RhPt2Ge2 (P-3m1)

RhPt2Ge2 was derived from RhPt2Ga2 (P-3m1) by replacing Ga by Ge.

The geometry is from r2SCAN (our DFT code, 500 eV cutoff) under symmetry constraints. Single-point runs followed with RPA@r2SCAN (VASP). Values from the hybrid HSE06 (our DFT code) and the machine-learned potential SevenNet-l3i5 follow a separate relaxation.

Computing times, on virtual CPUs of a shared AMD EPYC server
Method | k-points | One run
r2SCAN (our DFT code) | 10×10×7 | 49 s on 1 CPU
r2SCAN+SOC (our DFT code) | 10×10×7 | 90 s on 1 CPU
HSE06 (our DFT code) | 8×8×6 | 91 s on 4 CPUs
RPA@r2SCAN (VASP) | n/a | not given
SevenNet-l3i5 | n/a | under 1 s on 1 CPU
One run is the wall time to compute the 5-atom cell from scratch, at fixed geometry with those k-points, plus any analysis of its bands, orbitals and charges, which differs between methods. The RPA's time for a cell covers about twenty starts of its program, on the primitive cell and several k-meshes, which count as one run.

A machine-learned potential finds that this structure, once disturbed, distorts and gains at least 103 meV per atom. The RPA's numerical error is about 5 meV per atom in a crystal with a clear gap and 15 in one without, or at times three times that, so it doesn't resolve smaller differences. HSE06 tends to make a metal's bands too wide and its moments too large, so a GGA is often nearer to measurement. The density of states is a broadened average over interpolated bands, and can be 20% or more from the value at the Fermi level itself.

{"space_group": "P-3m1 (No. 164)", "abc_angstrom": [4.246, 4.246, 5.299], "angles": [90, 90, 120], "sites": [["Ge", "2d", 0.6667, 0.3333, 0.254], ["Rh", "1a", 0, 0, 0], ["Pt", "2d", 0.3333, 0.6667, 0.2568]]}

Property | Method and value
Formation energy (eV/atom) | r2SCAN gives −0.305, HSE06 gives −0.439, RPA@r2SCAN gives −0.254, SevenNet-l3i5 gives −0.371
Volume per atom (Å³) | r2SCAN gives 16.54, HSE06 gives 16.40, SevenNet-l3i5 gives 16.51
Density of states at E_F (states/eV per atom) | r2SCAN gives 0.52, HSE06 gives 0.43
Highest phonon at Γ (cm⁻¹) | r2SCAN gives 232, HSE06 gives 235, SevenNet-l3i5 gives 197

It has no band gap in r2SCAN, and the states at the Fermi level are mainly Rh d, Ge p and Pt d. It has none in HSE06 either.

At 0 K, r2SCAN finds no imaginary vibration at the zone centre, though PBEsol in our DFT code finds it unstable against strain.